Computed properties of GePBr (P-4m2)

This crystal was modelled from SnPBr (P-4m2; itself made from GeS2 by substitution) by replacing Sn by Ge.

We optimised the atoms and lattice with plane-wave rev-vdW-DF2 in VASP, keeping the symmetry.

Computing times, on virtual CPUs of a shared server
Method | k-points | One run
rev-vdW-DF2 (VASP) | 9×9×3 | 1.7 min on 1 CPU
One run is the wall time to compute the 6-atom cell from scratch, at fixed geometry with those k-points, plus any analysis of its bands, orbitals and charges, which differs between methods.

A machine-learned potential finds that this structure, once disturbed, distorts and gains at least 374 meV per atom. The density of states is a broadened average over interpolated bands, and can be 20% or more from the value at the Fermi level itself. The formation energy's elemental references include the Br2 molecule and orthorhombic P.

The crystal is tetragonal (P-4m2). Its primitive cell in fractional coordinates:
a, b, c = 3.593, 3.593, 12.479 Å; α, β, γ = 90°, 90°, 90°
P 0 0.5 0.3797
P 0.5 0 0.6203
Br 0 0.5 0.8411
Br 0.5 0 0.1589
Ge 0 0 0.5
Ge 0.5 0.5 0

Method | Formation energy (eV/atom) | Volume per atom (Å³) | Density of states at E_F (states/eV per atom)
rev-vdW-DF2 | 0.017 | 26.85 | 0.30

It has no band gap in rev-vdW-DF2, and the states at the Fermi level are mainly P p. Local-orbital LDA in the program CP2K disagrees on the volume per atom, giving 24.82 Å³.